Relaxed structures: LaIn

In LaIn, every In atom was replaced by Ag or Cd. Each began in the structure of LaIn, and the atoms and the lattice relaxed within its symmetry.

LaIn (Pm-3m), relaxed in optB88-vdW (VASP):
{"group": "Pm-3m", "cell": {"a": 3.947}, "sites": [["In", "1b", 0.5, 0.5, 0.5], ["La", "1a", 0, 0, 0]]}

LaIn (Pm-3m), relaxed in SCAN (VASP):
{"group": "Pm-3m", "cell": {"a": 3.953}, "sites": [["In", "1b", 0.5, 0.5, 0.5], ["La", "1a", 0, 0, 0]]}

LaIn (Pm-3m), relaxed in WC (SIESTA):
{"group": "Pm-3m", "cell": {"a": 3.905}, "sites": [["In", "1b", 0.5, 0.5, 0.5], ["La", "1a", 0, 0, 0]]}

LaAg (Pm-3m), relaxed in optB88-vdW (VASP):
{"group": "Pm-3m", "cell": {"a": 3.808}, "sites": [["Ag", "1b", 0.5, 0.5, 0.5], ["La", "1a", 0, 0, 0]]}

LaAg (Pm-3m), relaxed in BEEF-vdW (VASP):
{"group": "Pm-3m", "cell": {"a": 3.859}, "sites": [["Ag", "1b", 0.5, 0.5, 0.5], ["La", "1a", 0, 0, 0]]}

LaAg (Pm-3m), relaxed in WC (SIESTA):
{"group": "Pm-3m", "cell": {"a": 3.749}, "sites": [["Ag", "1b", 0.5, 0.5, 0.5], ["La", "1a", 0, 0, 0]]}

LaCd (Pm-3m), relaxed in optB88-vdW (VASP):
{"group": "Pm-3m", "cell": {"a": 3.917}, "sites": [["Cd", "1b", 0.5, 0.5, 0.5], ["La", "1a", 0, 0, 0]]}

LaCd (Pm-3m), relaxed in BEEF-vdW (VASP):
{"group": "Pm-3m", "cell": {"a": 3.965}, "sites": [["Cd", "1b", 0.5, 0.5, 0.5], ["La", "1a", 0, 0, 0]]}

LaCd (Pm-3m), relaxed in SCAN (VASP):
{"group": "Pm-3m", "cell": {"a": 3.911}, "sites": [["Cd", "1b", 0.5, 0.5, 0.5], ["La", "1a", 0, 0, 0]]}

LaCd (Pm-3m), relaxed in HSE06 (our DFT code):
{"group": "Pm-3m", "cell": {"a": 3.949}, "sites": [["Cd", "1b", 0.5, 0.5, 0.5], ["La", "1a", 0, 0, 0]]}

LaCd (Pm-3m), relaxed in WC (SIESTA):
{"group": "Pm-3m", "cell": {"a": 3.849}, "sites": [["Cd", "1b", 0.5, 0.5, 0.5], ["La", "1a", 0, 0, 0]]}

LaAg (Pm-3m), held on the lattice of LaIn, relaxed in r2SCAN (our DFT code):
{"group": "Pm-3m", "cell": {"a": 3.957}, "sites": [["Ag", "1b", 0.5, 0.5, 0.5], ["La", "1a", 0, 0, 0]]}

LaAg (Pm-3m), held on the lattice of LaIn, relaxed in PBEsol (our DFT code):
{"group": "Pm-3m", "cell": {"a": 3.893}, "sites": [["Ag", "1b", 0.5, 0.5, 0.5], ["La", "1a", 0, 0, 0]]}

LaAg (Pm-3m), held on the lattice of LaIn, relaxed in optB88-vdW (VASP):
{"group": "Pm-3m", "cell": {"a": 3.947}, "sites": [["Ag", "1b", 0.5, 0.5, 0.5], ["La", "1a", 0, 0, 0]]}

LaAg (Pm-3m), held on the lattice of LaIn, relaxed in BEEF-vdW (VASP):
{"group": "Pm-3m", "cell": {"a": 3.981}, "sites": [["Ag", "1b", 0.5, 0.5, 0.5], ["La", "1a", 0, 0, 0]]}

LaAg (Pm-3m), held on the lattice of LaIn, relaxed in SCAN (VASP):
{"group": "Pm-3m", "cell": {"a": 3.95}, "sites": [["Ag", "1b", 0.5, 0.5, 0.5], ["La", "1a", 0, 0, 0]]}

LaAg (Pm-3m), held on the lattice of LaIn, relaxed in HSE06 (our DFT code):
{"group": "Pm-3m", "cell": {"a": 3.952}, "sites": [["Ag", "1b", 0.5, 0.5, 0.5], ["La", "1a", 0, 0, 0]]}

LaAg (Pm-3m), held on the lattice of LaIn, relaxed in WC (SIESTA):
{"group": "Pm-3m", "cell": {"a": 3.905}, "sites": [["Ag", "1b", 0.5, 0.5, 0.5], ["La", "1a", 0, 0, 0]]}
